Relaxed structures: Pd4AuSn

A uniaxial stress strained Pd4AuSn along [001]. Positive strain is tensile. Indices refer to the conventional cell of the ordered crystal (C2/m). The atoms and the rest of the lattice relaxed, so that the only stress is the imposed one.

Pd4AuSn (C2/m), relaxed in rev-vdW-DF2 (VASP):
{"group": "C2/m", "cell": {"a": 8.855, "b": 3.96, "c": 5.805, "beta": 107.9}, "sites": [["Au", "2a", 0, 0, 0], ["Pd", "4i", 0.1648, 0.5, 0.3336], ["Pd", "4i", 0.1668, 0.5, 0.8319], ["Sn", "2c", 0, 0, 0.5]]}

Pd4AuSn (C2/m), relaxed in SOGGA (VASP):
{"group": "C2/m", "cell": {"a": 8.748, "b": 3.916, "c": 5.708, "beta": 107.85}, "sites": [["Au", "2a", 0, 0, 0], ["Pd", "4i", 0.165, 0.5, 0.3332], ["Pd", "4i", 0.1669, 0.5, 0.8325], ["Sn", "2c", 0, 0, 0.5]]}

Pd4AuSn (C2/m), relaxed in r2SCAN+SOC (our DFT code):
{"group": "C2/m", "cell": {"a": 8.85, "b": 3.942, "c": 5.806, "beta": 107.98}, "sites": [["Au", "2a", 0, 0, 0], ["Pd", "4i", 0.1643, 0.5, 0.334], ["Pd", "4i", 0.1662, 0.5, 0.8308], ["Sn", "2c", 0, 0, 0.5]]}

Pd4AuSn (C2/m), relaxed in HSEsol (our DFT code):
{"group": "C2/m", "cell": {"a": 8.753, "b": 3.892, "c": 5.759, "beta": 107.85}, "sites": [["Au", "2a", 0, 0, 0], ["Pd", "4i", 0.1637, 0.5, 0.3347], ["Pd", "4i", 0.166, 0.5, 0.8294], ["Sn", "2c", 0, 0, 0.5]]}

Pd4AuSn (C2/m), relaxed in HSE06 (our DFT code):
{"group": "C2/m", "cell": {"a": 8.855, "b": 3.919, "c": 5.844, "beta": 107.9}, "sites": [["Au", "2a", 0, 0, 0], ["Pd", "4i", 0.1631, 0.5, 0.3351], ["Pd", "4i", 0.1658, 0.5, 0.8283], ["Sn", "2c", 0, 0, 0.5]]}

Pd4AuSn (C2/m), -1.5% uniaxial strain along [001], relaxed in r2SCAN (our DFT code):
{"group": "C2/m", "cell": {"a": 8.845, "b": 3.986, "c": 5.725, "beta": 107.82}, "sites": [["Au", "2a", 0, 0, 0], ["Pd", "4i", 0.1653, 0.5, 0.3341], ["Pd", "4i", 0.1659, 0.5, 0.8309], ["Sn", "2c", 0, 0, 0.5]]}

Pd4AuSn (C2/m), -1.5% uniaxial strain along [001], relaxed in PBEsol (our DFT code):
{"group": "C2/m", "cell": {"a": 8.768, "b": 3.97, "c": 5.657, "beta": 107.64}, "sites": [["Au", "2a", 0, 0, 0], ["Pd", "4i", 0.1656, 0.5, 0.3333], ["Pd", "4i", 0.1666, 0.5, 0.8324], ["Sn", "2c", 0, 0, 0.5]]}

Pd4AuSn (C2/m), -1.5% uniaxial strain along [001], relaxed in SOGGA (VASP):
{"group": "C2/m", "cell": {"a": 8.735, "b": 3.958, "c": 5.623, "beta": 107.6}, "sites": [["Au", "2a", 0, 0, 0], ["Pd", "4i", 0.1657, 0.5, 0.3331], ["Pd", "4i", 0.1667, 0.5, 0.8328], ["Sn", "2c", 0, 0, 0.5]]}

Pd4AuSn (C2/m), -1.5% uniaxial strain along [001], relaxed in r2SCAN+SOC (our DFT code):
{"group": "C2/m", "cell": {"a": 8.835, "b": 3.987, "c": 5.719, "beta": 107.79}, "sites": [["Au", "2a", 0, 0, 0], ["Pd", "4i", 0.1652, 0.5, 0.3337], ["Pd", "4i", 0.1659, 0.5, 0.8313], ["Sn", "2c", 0, 0, 0.5]]}

Pd4AuSn (C2/m), -1.5% uniaxial strain along [001], relaxed in HSEsol (our DFT code):
{"group": "C2/m", "cell": {"a": 8.738, "b": 3.936, "c": 5.674, "beta": 107.65}, "sites": [["Au", "2a", 0, 0, 0], ["Pd", "4i", 0.1647, 0.5, 0.3345], ["Pd", "4i", 0.1657, 0.5, 0.8301], ["Sn", "2c", 0, 0, 0.5]]}

Pd4AuSn (C2/m), -1.5% uniaxial strain along [001], relaxed in HSE06 (our DFT code):
{"group": "C2/m", "cell": {"a": 8.839, "b": 3.966, "c": 5.756, "beta": 107.78}, "sites": [["Au", "2a", 0, 0, 0], ["Pd", "4i", 0.1642, 0.5, 0.3349], ["Pd", "4i", 0.1654, 0.5, 0.8292], ["Sn", "2c", 0, 0, 0.5]]}

Pd4AuSn (C2/m), -0.75% uniaxial strain along [001], relaxed in r2SCAN (our DFT code):
{"group": "C2/m", "cell": {"a": 8.852, "b": 3.964, "c": 5.769, "beta": 107.91}, "sites": [["Au", "2a", 0, 0, 0], ["Pd", "4i", 0.1648, 0.5, 0.3343], ["Pd", "4i", 0.166, 0.5, 0.8306], ["Sn", "2c", 0, 0, 0.5]]}

Pd4AuSn (C2/m), -0.75% uniaxial strain along [001], relaxed in PBEsol (our DFT code):
{"group": "C2/m", "cell": {"a": 8.773, "b": 3.949, "c": 5.7, "beta": 107.75}, "sites": [["Au", "2a", 0, 0, 0], ["Pd", "4i", 0.1652, 0.5, 0.3334], ["Pd", "4i", 0.1667, 0.5, 0.8323], ["Sn", "2c", 0, 0, 0.5]]}

Pd4AuSn (C2/m), -0.75% uniaxial strain along [001], relaxed in SOGGA (VASP):
{"group": "C2/m", "cell": {"a": 8.741, "b": 3.937, "c": 5.665, "beta": 107.72}, "sites": [["Au", "2a", 0, 0, 0], ["Pd", "4i", 0.1653, 0.5, 0.3331], ["Pd", "4i", 0.1668, 0.5, 0.8327], ["Sn", "2c", 0, 0, 0.5]]}

Pd4AuSn (C2/m), -0.75% uniaxial strain along [001], relaxed in r2SCAN+SOC (our DFT code):
{"group": "C2/m", "cell": {"a": 8.842, "b": 3.964, "c": 5.762, "beta": 107.88}, "sites": [["Au", "2a", 0, 0, 0], ["Pd", "4i", 0.1647, 0.5, 0.3338], ["Pd", "4i", 0.166, 0.5, 0.8311], ["Sn", "2c", 0, 0, 0.5]]}

Pd4AuSn (C2/m), -0.75% uniaxial strain along [001], relaxed in HSEsol (our DFT code):
{"group": "C2/m", "cell": {"a": 8.745, "b": 3.914, "c": 5.717, "beta": 107.76}, "sites": [["Au", "2a", 0, 0, 0], ["Pd", "4i", 0.1642, 0.5, 0.3347], ["Pd", "4i", 0.1658, 0.5, 0.8298], ["Sn", "2c", 0, 0, 0.5]]}

Pd4AuSn (C2/m), -0.75% uniaxial strain along [001], relaxed in HSE06 (our DFT code):
{"group": "C2/m", "cell": {"a": 8.846, "b": 3.943, "c": 5.8, "beta": 107.84}, "sites": [["Au", "2a", 0, 0, 0], ["Pd", "4i", 0.1637, 0.5, 0.335], ["Pd", "4i", 0.1656, 0.5, 0.8287], ["Sn", "2c", 0, 0, 0.5]]}

Pd4AuSn (C2/m), +0.75% uniaxial strain along [001], relaxed in r2SCAN (our DFT code):
{"group": "C2/m", "cell": {"a": 8.871, "b": 3.916, "c": 5.856, "beta": 108.1}, "sites": [["Au", "2a", 0, 0, 0], ["Pd", "4i", 0.1638, 0.5, 0.3347], ["Pd", "4i", 0.1664, 0.5, 0.83], ["Sn", "2c", 0, 0, 0.5]]}

Pd4AuSn (C2/m), +0.75% uniaxial strain along [001], relaxed in PBEsol (our DFT code):
{"group": "C2/m", "cell": {"a": 8.788, "b": 3.906, "c": 5.786, "beta": 107.99}, "sites": [["Au", "2a", 0, 0, 0], ["Pd", "4i", 0.1645, 0.5, 0.3336], ["Pd", "4i", 0.1669, 0.5, 0.8318], ["Sn", "2c", 0, 0, 0.5]]}

Pd4AuSn (C2/m), +0.75% uniaxial strain along [001], relaxed in SOGGA (VASP):
{"group": "C2/m", "cell": {"a": 8.756, "b": 3.895, "c": 5.751, "beta": 107.99}, "sites": [["Au", "2a", 0, 0, 0], ["Pd", "4i", 0.1647, 0.5, 0.3333], ["Pd", "4i", 0.167, 0.5, 0.8323], ["Sn", "2c", 0, 0, 0.5]]}

Pd4AuSn (C2/m), +0.75% uniaxial strain along [001], relaxed in r2SCAN+SOC (our DFT code):
{"group": "C2/m", "cell": {"a": 8.859, "b": 3.918, "c": 5.849, "beta": 108.09}, "sites": [["Au", "2a", 0, 0, 0], ["Pd", "4i", 0.1638, 0.5, 0.3342], ["Pd", "4i", 0.1664, 0.5, 0.8305], ["Sn", "2c", 0, 0, 0.5]]}

Pd4AuSn (C2/m), +0.75% uniaxial strain along [001], relaxed in HSEsol (our DFT code):
{"group": "C2/m", "cell": {"a": 8.764, "b": 3.866, "c": 5.803, "beta": 107.93}, "sites": [["Au", "2a", 0, 0, 0], ["Pd", "4i", 0.1631, 0.5, 0.3348], ["Pd", "4i", 0.1662, 0.5, 0.829], ["Sn", "2c", 0, 0, 0.5]]}

Pd4AuSn (C2/m), +0.75% uniaxial strain along [001], relaxed in HSE06 (our DFT code):
{"group": "C2/m", "cell": {"a": 8.868, "b": 3.893, "c": 5.888, "beta": 107.99}, "sites": [["Au", "2a", 0, 0, 0], ["Pd", "4i", 0.1625, 0.5, 0.3355], ["Pd", "4i", 0.166, 0.5, 0.828], ["Sn", "2c", 0, 0, 0.5]]}

Pd4AuSn (C2/m), +1.5% uniaxial strain along [001], relaxed in r2SCAN (our DFT code):
{"group": "C2/m", "cell": {"a": 8.882, "b": 3.891, "c": 5.9, "beta": 108.21}, "sites": [["Au", "2a", 0, 0, 0], ["Pd", "4i", 0.1633, 0.5, 0.3349], ["Pd", "4i", 0.1666, 0.5, 0.8297], ["Sn", "2c", 0, 0, 0.5]]}

Pd4AuSn (C2/m), +1.5% uniaxial strain along [001], relaxed in PBEsol (our DFT code):
{"group": "C2/m", "cell": {"a": 8.798, "b": 3.882, "c": 5.829, "beta": 108.13}, "sites": [["Au", "2a", 0, 0, 0], ["Pd", "4i", 0.1641, 0.5, 0.3337], ["Pd", "4i", 0.1671, 0.5, 0.8316], ["Sn", "2c", 0, 0, 0.5]]}

Pd4AuSn (C2/m), +1.5% uniaxial strain along [001], relaxed in rev-vdW-DF2 (VASP):
{"group": "C2/m", "cell": {"a": 8.875, "b": 3.912, "c": 5.893, "beta": 108.14}, "sites": [["Au", "2a", 0, 0, 0], ["Pd", "4i", 0.164, 0.5, 0.3338], ["Pd", "4i", 0.1671, 0.5, 0.8314], ["Sn", "2c", 0, 0, 0.5]]}

Pd4AuSn (C2/m), +1.5% uniaxial strain along [001], relaxed in SOGGA (VASP):
{"group": "C2/m", "cell": {"a": 8.767, "b": 3.872, "c": 5.794, "beta": 108.13}, "sites": [["Au", "2a", 0, 0, 0], ["Pd", "4i", 0.1643, 0.5, 0.3334], ["Pd", "4i", 0.1671, 0.5, 0.8321], ["Sn", "2c", 0, 0, 0.5]]}

Pd4AuSn (C2/m), +1.5% uniaxial strain along [001], relaxed in r2SCAN+SOC (our DFT code):
{"group": "C2/m", "cell": {"a": 8.87, "b": 3.894, "c": 5.893, "beta": 108.2}, "sites": [["Au", "2a", 0, 0, 0], ["Pd", "4i", 0.1634, 0.5, 0.3344], ["Pd", "4i", 0.1665, 0.5, 0.8302], ["Sn", "2c", 0, 0, 0.5]]}

Pd4AuSn (C2/m), +1.5% uniaxial strain along [001], relaxed in HSEsol (our DFT code):
{"group": "C2/m", "cell": {"a": 8.777, "b": 3.841, "c": 5.847, "beta": 108.04}, "sites": [["Au", "2a", 0, 0, 0], ["Pd", "4i", 0.1626, 0.5, 0.3351], ["Pd", "4i", 0.1664, 0.5, 0.8287], ["Sn", "2c", 0, 0, 0.5]]}

Pd4AuSn (C2/m), +1.5% uniaxial strain along [001], relaxed in HSE06 (our DFT code):
{"group": "C2/m", "cell": {"a": 8.884, "b": 3.867, "c": 5.932, "beta": 108.12}, "sites": [["Au", "2a", 0, 0, 0], ["Pd", "4i", 0.162, 0.5, 0.3359], ["Pd", "4i", 0.1662, 0.5, 0.8278], ["Sn", "2c", 0, 0, 0.5]]}

Pd4AuSn (C2/m), +1.5% uniaxial strain along [001], other dimensions held, relaxed in r2SCAN (our DFT code):
{"group": "C2/m", "cell": {"a": 8.874, "b": 3.941, "c": 5.9, "beta": 108.26}, "sites": [["Au", "2a", 0, 0, 0], ["Pd", "4i", 0.164, 0.5, 0.3347], ["Pd", "4i", 0.1662, 0.5, 0.8298], ["Sn", "2c", 0, 0, 0.5]]}

Pd4AuSn (C2/m), +1.5% uniaxial strain along [001], other dimensions held, relaxed in PBEsol (our DFT code):
{"group": "C2/m", "cell": {"a": 8.792, "b": 3.928, "c": 5.829, "beta": 108.12}, "sites": [["Au", "2a", 0, 0, 0], ["Pd", "4i", 0.1646, 0.5, 0.3335], ["Pd", "4i", 0.1668, 0.5, 0.8318], ["Sn", "2c", 0, 0, 0.5]]}

Pd4AuSn (C2/m), +1.5% uniaxial strain along [001], other dimensions held, relaxed in SOGGA (VASP):
{"group": "C2/m", "cell": {"a": 8.76, "b": 3.916, "c": 5.794, "beta": 108.1}, "sites": [["Au", "2a", 0, 0, 0], ["Pd", "4i", 0.1648, 0.5, 0.3332], ["Pd", "4i", 0.1669, 0.5, 0.8322], ["Sn", "2c", 0, 0, 0.5]]}

Pd4AuSn (C2/m), +1.5% uniaxial strain along [001], other dimensions held, relaxed in r2SCAN+SOC (our DFT code):
{"group": "C2/m", "cell": {"a": 8.862, "b": 3.941, "c": 5.893, "beta": 108.23}, "sites": [["Au", "2a", 0, 0, 0], ["Pd", "4i", 0.164, 0.5, 0.3342], ["Pd", "4i", 0.1662, 0.5, 0.8304], ["Sn", "2c", 0, 0, 0.5]]}

Pd4AuSn (C2/m), +1.5% uniaxial strain along [001], other dimensions held, relaxed in HSEsol (our DFT code):
{"group": "C2/m", "cell": {"a": 8.766, "b": 3.89, "c": 5.847, "beta": 108.1}, "sites": [["Au", "2a", 0, 0, 0], ["Pd", "4i", 0.1633, 0.5, 0.3349], ["Pd", "4i", 0.166, 0.5, 0.8287], ["Sn", "2c", 0, 0, 0.5]]}

Pd4AuSn (C2/m), +1.5% uniaxial strain along [001], other dimensions held, relaxed in HSE06 (our DFT code):
{"group": "C2/m", "cell": {"a": 8.868, "b": 3.919, "c": 5.932, "beta": 108.15}, "sites": [["Au", "2a", 0, 0, 0], ["Pd", "4i", 0.1628, 0.5, 0.3357], ["Pd", "4i", 0.1658, 0.5, 0.8278], ["Sn", "2c", 0, 0, 0.5]]}
